Hexagonal EuPt2B from first principles

The starting structure is that of LaPt2B (P6222), with La replaced by Eu.

Method
VASP relaxed the atoms and the lattice in PBE+U, with PBE PAW potentials (B, Eu, Pt), a 520 eV cutoff, Gaussian smearing of 0.1 eV, U = 6 eV on Eu f and 6×6×4 k-points along the computed cell's own vectors. The spins are collinear and spin–orbit coupling is left out, so no moment has an orbital part. An atom's moment is the part within a sphere round it, so the atoms' moments needn't add up to the cell's. In a test, a search of spin orders like the one below ended with antiparallel spins for three in four known antiferromagnets, and with parallel ones for seven in eight ferromagnets.

Computing times, on virtual CPUs of a shared server
Method | k-points | Work | Runs | Total CPU time
PBE+U (VASP) | 6×6×4 | 1 cell of 12 atoms, relaxed | 6 | 43 h
A total includes any relaxation, mostly from another method's geometry, and further runs for band edges, spin states, other properties or references, whose cells and meshes can differ.

The PBE+U formation energy is against the pure elements, each relaxed by the same method, and has no fitted corrections. In a test on known compounds, such values lay typically 0.05 eV per atom from measured enthalpies, and over 0.18 in one case of ten. It doesn't show whether the crystal is stable against other compounds.

Structure
The crystal is hexagonal, P6222 (No. 180), with a = 5.628 Å, c = 7.637 Å. These and the sites are of the conventional cell, and the computed one has 12 atoms.

Element | Site | Position | Spin moment in PBE+U (μB)
B | 3d | 0, 1/2, 0.1667 | 0.00
Eu | 3c | 1/2, 0, 0 | 6.68
Pt | 6i | 0.1484, 0.2969, 0 | −0.02

Results
Property | Method and value
Net spin moment of the 12-atom cell | PBE+U gives 21.07 μB
Formation energy | PBE+U gives −0.722 eV/atom
Volume | PBE+U gives 17.46 Å³ per atom

In PBE+U the state given has parallel spins, and no gap or one of under 0.1 eV. Its spins started with sizes of 7 μB on Eu. The crystal was first relaxed from a start with parallel spins, and two other patterns of signs were then tried at that geometry. The first state is the one given. The nearest other had antiparallel spins that cancel, and lay 1 meV per atom of Eu above it. So small a difference leaves the true order open. The relaxation kept the symmetry of the atoms and their starting spins. Any distortions of under 0.02 Å were then averaged out.